Computed properties of TiRuAl (P-62m)

This crystal was built from TiIrAl (P-62m) by replacing Ir by Ru.

Method
PBEsol: plane-wave DFT (our DFT code), gave the structure
HSE06: hybrid DFT (our DFT code), relaxed for itself
MACE-MPA-0: machine-learned potential, relaxed for itself
r2SCAN: meta-GGA DFT (our DFT code), relaxed for itself

Computing times, on virtual CPUs of a shared AMD EPYC server
Method | k-points | One run
PBEsol (our DFT code) | 5×5×11 | 25 s on 1 CPU
r2SCAN (our DFT code) | 5×5×11 | 57 s on 1 CPU
MS-PBEl (VASP) | 5×5×11 | not given
HSE06 (our DFT code) | 5×5×10 | 1.8 min on 4 CPUs
MACE-MPA-0 | n/a | under 1 s on 1 CPU
One run is the wall time to compute the 9-atom cell from scratch, at fixed geometry with those k-points, plus any analysis of its bands, orbitals and charges, which differs between methods.

HSE06 tends to make a metal's bands too wide and its moments too large, so a GGA is often nearer to measurement. The density of states is a broadened average over interpolated bands, and can be 20% or more from the value at the Fermi level itself.

Structure
The crystal is hexagonal (P-62m). Its primitive cell in POSCAR format:
TiRuAl
1.0
7.1222 0 0
-3.5611 6.168 0
0 0 3.0301
Al Ti Ru
3 3 3
Direct
0 0.2805 0.5
0.2805 0 0.5
0.7195 0.7195 0.5
0 0.614 0
0.614 0 0
0.386 0.386 0
0 0 0
0.6667 0.3333 0.5
0.3333 0.6667 0.5

Properties
Property | PBEsol | HSE06 | MACE-MPA-0 | r2SCAN
Formation energy (eV/atom) | −0.543 | −0.690 | −0.606 | −0.610
Volume per atom (Å³) | 14.79 | 14.89 | 14.97 | 15.02
Bulk modulus (GPa) | 176 | n/a | 144 | n/a
Density of states at E_F (states/eV per atom) | 0.91 | 0.70 | n/a | 0.86
Shear modulus (GPa) | 41 | n/a | 38 | n/a
Debye temperature from elasticity (K) | 342 | n/a | 330 | n/a
Highest phonon at Γ (cm⁻¹) | 383 | n/a | 294 | n/a

It has no band gap in PBEsol, and the states at the Fermi level are mainly Ti d and Ru d. It has none in HSE06 either.

Stability
At 0 K, PBEsol finds no imaginary vibration in a supercell of 144 atoms, though r2SCAN finds an imaginary vibration in a supercell of 144 atoms, which may only come from too few k-points.